Computed properties of Hf2RuAu6 (C2/m)

The starting structure is a calculated one from the Alexandria database (agm005672559).

How was it computed?
The geometry is from r2SCAN (our DFT code, 500 eV cutoff) under symmetry constraints. Single-point runs followed with the hybrid HSE06 (our DFT code). Values from PBEsol (our DFT code) and the machine-learned potential PET-OMat-S follow a separate relaxation.

Computing times, on virtual CPUs of a shared AMD EPYC server
Method | k-points | One run
r2SCAN (our DFT code) | 8×8×5 | 92 s on 2 CPUs
r2SCAN (VASP) | 8×8×5 | not given
PBEsol (our DFT code) | 8×8×5 | 80 s on 1 CPU
r2SCAN+SOC (our DFT code) | 8×8×5 | 2.4 min on 4 CPUs
MVS (VASP) | 8×8×5 | not given
HSE06 (our DFT code) | 8×8×5 | 2 min on 12 CPUs
PET-OMat-S | n/a | under 1 s on 1 CPU
One run is the wall time to compute the 9-atom cell from scratch, at fixed geometry with those k-points, plus any analysis of its bands, orbitals and charges, which differs between methods.

HSE06 tends to make a metal's bands too wide and its moments too large, so a GGA is often nearer to measurement. The density of states is a broadened average over interpolated bands, and can be 20% or more from the value at the Fermi level itself.

Where are the atoms?
data_Hf2RuAu6
_symmetry_space_group_name_H-M 'C2/m'
_symmetry_Int_Tables_number 12
_cell_length_a 13.048
_cell_length_b 3.869
_cell_length_c 6.693
_cell_angle_alpha 90
_cell_angle_beta 111.17
_cell_angle_gamma 90
loop_
_atom_site_label
_atom_site_fract_x
_atom_site_fract_y
_atom_site_fract_z
Ru1 0 0 0
Hf1 0.5554 0 0.3001
Au1 0.1035 0 0.6625
Au2 0.2231 0 0.336
Au3 0.6641 0 0.0001

What does the calculation predict?
Property | r2SCAN | HSE06 | PBEsol | PET-OMat-S
Formation energy (eV/atom) | −0.405 | n/a | −0.412 | −0.406
Volume per atom (Å³) | 17.50 | n/a | 17.10 | 17.87
Bulk modulus (GPa) | n/a | n/a | 180 | 148
Density of states at E_F (states/eV per atom) | 0.35 | 0.28 | 0.36 | n/a
Shear modulus (GPa) | n/a | n/a | 56 | 40
Debye temperature from elasticity (K) | n/a | n/a | 232 | 197
Highest phonon at Γ (cm⁻¹) | n/a | n/a | 178 | 165

It has no band gap in r2SCAN. It has none in HSE06 either.

What is known of its stability?
At 0 K, PBEsol finds no imaginary vibration at the zone centre.